Computed properties of NiCo2CuSn2 (Immm)

NiCo2CuSn2 was modelled from NiAu2CuSn2 (Immm; itself made from CuAuSn by substitution) by replacing Au by Co.

Structure relaxed by PBEsol in the program VASP. Relaxed separately: the machine-learned potential PET-OMat-S.

Computing times, on virtual CPUs of a shared Intel Xeon server
Method | k-points | One run
PBEsol (VASP) | 10×10×10 | 5.3 min on 6 CPUs
PET-OMat-S | n/a | under 1 s on 1 CPU
One run is the wall time to compute the 6-atom cell from scratch, at fixed geometry with those k-points, plus any analysis of its bands, orbitals and charges, which differs between methods.

A machine-learned potential finds that this structure, once disturbed, distorts and gains at least 7 meV per atom. The density of states is a broadened average over interpolated bands, and can be 20% or more from the value at the Fermi level itself. The spins were started parallel, and another order may lie lower.

data_NiCo2CuSn2
_symmetry_space_group_name_H-M 'Immm'
_symmetry_Int_Tables_number 71
_cell_length_a 3.606
_cell_length_b 3.777
_cell_length_c 12.372
_cell_angle_alpha 90
_cell_angle_beta 90
_cell_angle_gamma 90
loop_
_atom_site_label
_atom_site_fract_x
_atom_site_fract_y
_atom_site_fract_z
Ni1 0 0.5 0
Cu1 0.5 0 0
Sn1 0 0 0.3387
Co1 0 0 0.1319

Property | Method and value
Formation energy (eV/atom) | PBEsol gives 0.026, PET-OMat-S gives 0.066
Spin moment per atom (μB) | PBEsol gives 0.08
Volume per atom (Å³) | PBEsol gives 14.04, PET-OMat-S gives 14.64
Density of states at E_F (states/eV per atom) | PBEsol gives 1.04

It has no band gap in PBEsol, and the states at the Fermi level are mainly Co d.

At 0 K, PET-OMat-S finds almost no stiffness against one strain. In PBEsol it is unstable against its elements.